Relaxed structures: GeAs2S2Te2

Hydrostatic pressure was applied to GeAs2S2Te2. The atoms and the lattice relaxed at each pressure.

GeAs2S2Te2 (Imm2), unstable to distortion according to a learned potential, relaxed in LDA (CP2K):
{"group": "Imm2", "cell": {"a": 5.327, "b": 5.619, "c": 10.997}, "sites": [["As", "2a", 0, 0, 0.5072], ["As", "2b", 0, 0.5, 0.7643], ["Ge", "2a", 0, 0, 0.0417], ["S", "2a", 0, 0, 0.244], ["S", "2b", 0, 0.5, 0.979], ["Te", "2a", 0, 0, 0.7414], ["Te", "2b", 0, 0.5, 0.4724]]}

GeAs2S2Te2 (Imm2), at 1 GPa, relaxed in r2SCAN (VASP):
{"group": "Imm2", "cell": {"a": 5.398, "b": 5.679, "c": 11.247}, "sites": [["As", "2a", 0, 0, 0.5127], ["As", "2b", 0, 0.5, 0.7683], ["Ge", "2a", 0, 0, 0.0407], ["S", "2a", 0, 0, 0.2387], ["S", "2b", 0, 0.5, 0.9743], ["Te", "2a", 0, 0, 0.7387], ["Te", "2b", 0, 0.5, 0.4766]]}

GeAs2S2Te2 (Imm2), at 1 GPa, relaxed in PBEsol (GPAW):
{"group": "Imm2", "cell": {"a": 5.327, "b": 5.592, "c": 10.938}, "sites": [["As", "2a", 0, 0, 0.5072], ["As", "2b", 0, 0.5, 0.7637], ["Ge", "2a", 0, 0, 0.0385], ["S", "2a", 0, 0, 0.2457], ["S", "2b", 0, 0.5, 0.9805], ["Te", "2a", 0, 0, 0.7431], ["Te", "2b", 0, 0.5, 0.4712]]}

GeAs2S2Te2 (Imm2), at 1 GPa, relaxed in LDA (CP2K):
{"group": "Imm2", "cell": {"a": 5.298, "b": 5.589, "c": 10.896}, "sites": [["As", "2a", 0, 0, 0.5061], ["As", "2b", 0, 0.5, 0.7636], ["Ge", "2a", 0, 0, 0.0413], ["S", "2a", 0, 0, 0.2454], ["S", "2b", 0, 0.5, 0.9807], ["Te", "2a", 0, 0, 0.7425], ["Te", "2b", 0, 0.5, 0.4704]]}

GeAs2S2Te2 (Imm2), at 2 GPa, relaxed in r2SCAN (VASP):
{"group": "Imm2", "cell": {"a": 5.372, "b": 5.641, "c": 11.137}, "sites": [["As", "2a", 0, 0, 0.5114], ["As", "2b", 0, 0.5, 0.7676], ["Ge", "2a", 0, 0, 0.0399], ["S", "2a", 0, 0, 0.2399], ["S", "2b", 0, 0.5, 0.9763], ["Te", "2a", 0, 0, 0.7398], ["Te", "2b", 0, 0.5, 0.475]]}

GeAs2S2Te2 (Imm2), at 2 GPa, relaxed in PBEsol (GPAW):
{"group": "Imm2", "cell": {"a": 5.299, "b": 5.564, "c": 10.851}, "sites": [["As", "2a", 0, 0, 0.5063], ["As", "2b", 0, 0.5, 0.763], ["Ge", "2a", 0, 0, 0.0381], ["S", "2a", 0, 0, 0.2469], ["S", "2b", 0, 0.5, 0.9821], ["Te", "2a", 0, 0, 0.7441], ["Te", "2b", 0, 0.5, 0.4695]]}

GeAs2S2Te2 (Imm2), at 2 GPa, relaxed in LDA (CP2K):
{"group": "Imm2", "cell": {"a": 5.27, "b": 5.565, "c": 10.809}, "sites": [["As", "2a", 0, 0, 0.5052], ["As", "2b", 0, 0.5, 0.763], ["Ge", "2a", 0, 0, 0.0408], ["S", "2a", 0, 0, 0.2464], ["S", "2b", 0, 0.5, 0.9822], ["Te", "2a", 0, 0, 0.7435], ["Te", "2b", 0, 0.5, 0.4689]]}

GeAs2S2Te2 (Imm2), at 3 GPa, relaxed in r2SCAN (VASP):
{"group": "Imm2", "cell": {"a": 5.346, "b": 5.608, "c": 11.043}, "sites": [["As", "2a", 0, 0, 0.5104], ["As", "2b", 0, 0.5, 0.7668], ["Ge", "2a", 0, 0, 0.0394], ["S", "2a", 0, 0, 0.241], ["S", "2b", 0, 0.5, 0.9778], ["Te", "2a", 0, 0, 0.7407], ["Te", "2b", 0, 0.5, 0.4738]]}

GeAs2S2Te2 (Imm2), at 3 GPa, relaxed in PBEsol (GPAW):
{"group": "Imm2", "cell": {"a": 5.271, "b": 5.541, "c": 10.768}, "sites": [["As", "2a", 0, 0, 0.5056], ["As", "2b", 0, 0.5, 0.7622], ["Ge", "2a", 0, 0, 0.0376], ["S", "2a", 0, 0, 0.2478], ["S", "2b", 0, 0.5, 0.9836], ["Te", "2a", 0, 0, 0.7451], ["Te", "2b", 0, 0.5, 0.4681]]}

GeAs2S2Te2 (Imm2), at 3 GPa, relaxed in LDA (CP2K):
{"group": "Imm2", "cell": {"a": 5.245, "b": 5.539, "c": 10.744}, "sites": [["As", "2a", 0, 0, 0.5047], ["As", "2b", 0, 0.5, 0.7624], ["Ge", "2a", 0, 0, 0.0404], ["S", "2a", 0, 0, 0.2471], ["S", "2b", 0, 0.5, 0.9834], ["Te", "2a", 0, 0, 0.7442], ["Te", "2b", 0, 0.5, 0.4679]]}

GeAs2S2Te2 (Imm2), at 4 GPa, relaxed in r2SCAN (VASP):
{"group": "Imm2", "cell": {"a": 5.321, "b": 5.579, "c": 10.959}, "sites": [["As", "2a", 0, 0, 0.5096], ["As", "2b", 0, 0.5, 0.7661], ["Ge", "2a", 0, 0, 0.0389], ["S", "2a", 0, 0, 0.242], ["S", "2b", 0, 0.5, 0.9793], ["Te", "2a", 0, 0, 0.7415], ["Te", "2b", 0, 0.5, 0.4727]]}

GeAs2S2Te2 (Imm2), at 4 GPa, relaxed in PBEsol (GPAW):
{"group": "Imm2", "cell": {"a": 5.248, "b": 5.517, "c": 10.703}, "sites": [["As", "2a", 0, 0, 0.505], ["As", "2b", 0, 0.5, 0.7615], ["Ge", "2a", 0, 0, 0.0373], ["S", "2a", 0, 0, 0.2485], ["S", "2b", 0, 0.5, 0.9848], ["Te", "2a", 0, 0, 0.7458], ["Te", "2b", 0, 0.5, 0.467]]}

GeAs2S2Te2 (Imm2), at 4 GPa, relaxed in LDA (CP2K):
{"group": "Imm2", "cell": {"a": 5.223, "b": 5.514, "c": 10.683}, "sites": [["As", "2a", 0, 0, 0.5043], ["As", "2b", 0, 0.5, 0.7618], ["Ge", "2a", 0, 0, 0.04], ["S", "2a", 0, 0, 0.2477], ["S", "2b", 0, 0.5, 0.9845], ["Te", "2a", 0, 0, 0.7448], ["Te", "2b", 0, 0.5, 0.467]]}
